Relaxed structures: Cd8SSe7

The amount of As in Cd8SSe7 was varied, by putting it in place of one Se atom (site 6 of 7) in cells of 32 and 16 atoms. In each cell the atoms and the lattice relaxed.

Cd8SSe7 (Pm), relaxed in vdW-DF (SIESTA):
{"group": "Pm", "cell": {"a": 10.512, "b": 4.416, "c": 10.515, "beta": 93.33}, "sites": [["Cd", "1a", 0.0812, 0, 0.9266], ["Cd", "1a", 0.1588, 0, 0.3253], ["Cd", "1a", 0.5838, 0, 0.4148], ["Cd", "1a", 0.6657, 0, 0.8333], ["Cd", "1b", 0.3295, 0.5, 0.6647], ["Cd", "1b", 0.4192, 0.5, 0.0829], ["Cd", "1b", 0.8442, 0.5, 0.1658], ["Cd", "1b", 0.9165, 0.5, 0.5857], ["S", "1a", 0.9773, 0, 0.1455], ["Se", "1a", 0.3932, 0, 0.2285], ["Se", "1a", 0.4777, 0, 0.6448], ["Se", "1a", 0.8971, 0, 0.7326], ["Se", "1b", 0.1428, 0.5, 0.4742], ["Se", "1b", 0.2274, 0.5, 0.8974], ["Se", "1b", 0.6502, 0.5, 0.9814], ["Se", "1b", 0.732, 0.5, 0.3931]]}

As substituting for Se (site 6 of 7) in Cd8SSe7 (Pm), 7.14% As, relaxed in LDA (Quantum ESPRESSO):
32
Lattice="0 -8.3643 0 10.1367 0 -0.0054 -0.5938 4.1822 10.0932" pbc="T T T"
Cd 4.218 -6.273 0.837
Cd 4.208 -2.091 0.817
S 9.842 -4.179 1.444
S 9.842 -0.003 1.444
Cd 8.439 -6.273 1.717
Cd 8.458 -2.091 1.684
Se 3.823 -4.172 2.32
Se 3.823 -0.01 2.32
Cd 1.406 -4.199 3.29
Cd 1.406 0.017 3.29
As 7.216 -6.273 3.953
Se 7.156 -2.091 3.959
Cd 5.656 -4.251 4.173
Cd 5.656 0.069 4.173
Se 1.174 -6.273 4.836
Se 1.132 -2.091 4.8
Cd 8.905 -2.091 5.897
Cd 8.895 2.091 5.854
Se 4.478 -4.157 6.501
Se 4.478 -0.025 6.501
Cd 2.906 -2.091 6.701
Cd 2.983 2.091 6.702
Se 8.666 -4.187 7.408
Se 8.666 0.005 7.408
Cd 6.264 -4.177 8.397
Cd 6.264 -0.005 8.397
Se 1.809 2.091 9.034
Se 1.801 -2.091 9.06
Cd 0.288 -4.185 9.339
Cd 0.288 0.003 9.339
Se 6.011 -2.091 9.913
Se 6.011 2.091 9.916

As substituting for Se (site 6 of 7) in Cd8SSe7 (Pm), 7.14% As, relaxed in vdW-DF (SIESTA):
32
Lattice="0 -8.727 0 10.5887 0 -0.0219 -0.6365 4.3635 10.5416" pbc="T T T"
Cd 4.396 -6.545 0.86
Cd 4.402 -2.182 0.859
S 10.283 -4.358 1.484
S 10.283 -0.005 1.484
Cd 8.845 -2.182 1.743
Cd 8.825 -6.545 1.775
Se 3.984 -4.359 2.417
Se 3.984 -0.005 2.417
Cd 1.455 -4.384 3.427
Cd 1.455 0.021 3.427
As 7.552 -6.545 4.101
Se 7.471 -2.182 4.118
Cd 5.901 -4.459 4.354
Cd 5.901 0.095 4.354
Se 1.219 -6.545 5.046
Se 1.165 -2.182 5.003
Cd 9.282 2.182 6.099
Cd 9.294 -2.182 6.151
Se 4.666 -4.339 6.785
Se 4.666 -0.024 6.785
Cd 3.022 -2.182 6.981
Cd 3.107 2.182 7.002
Se 9.036 -4.369 7.727
Se 9.036 0.005 7.727
Cd 6.532 -4.359 8.767
Cd 6.532 -0.005 8.767
Se 1.86 -2.182 9.445
Se 1.878 2.182 9.438
Cd 0.288 -4.37 9.762
Cd 0.288 0.007 9.762
Se 6.253 -2.182 10.345
Se 6.26 2.182 10.35

As substituting for Se (site 6 of 7) in Cd8SSe7 (Pm), 14.3% As, relaxed in LDA (Quantum ESPRESSO):
16
Lattice="0 -4.1394 0 -10.1613 0 0.0083 0.598 0 -10.152" pbc="T T T"
Cd -5.33 -2.07 -9.315
S 0.321 0 -8.707
Cd -1.1 -2.07 -8.436
Se -5.751 0 -7.795
Cd -8.171 0 -6.829
As -2.32 -2.07 -6.179
Cd -3.903 0 -5.961
Se -8.43 -2.07 -5.277
Cd -0.681 -2.07 -4.229
Se -5.067 0 -3.621
Cd -6.625 -2.07 -3.413
Se -0.872 0 -2.666
Cd -3.292 0 -1.714
Se -7.729 -2.07 -1.05
Cd -9.265 0 -0.748
Se -3.542 -2.07 -0.173

As substituting for Se (site 6 of 7) in Cd8SSe7 (Pm), 14.3% As, relaxed in vdW-DF (SIESTA):
16
Lattice="0 -4.3107 0 -10.6352 0 0.0323 0.6495 0 -10.6136" pbc="T T T"
Cd -5.561 -2.155 -9.722
S 0.369 0 -9.117
Cd -1.113 -2.155 -8.821
Se -6.014 0 -8.132
Cd -8.55 0 -7.126
As -2.388 -2.155 -6.468
Cd -4.075 0 -6.22
Se -8.822 -2.155 -5.499
Cd -0.709 -2.155 -4.409
Se -5.29 0 -3.771
Cd -6.924 -2.155 -3.564
Se -0.92 0 -2.77
Cd -3.444 0 -1.768
Se -8.082 -2.155 -1.091
Cd -9.685 0 -0.754
Se -3.72 -2.155 -0.161
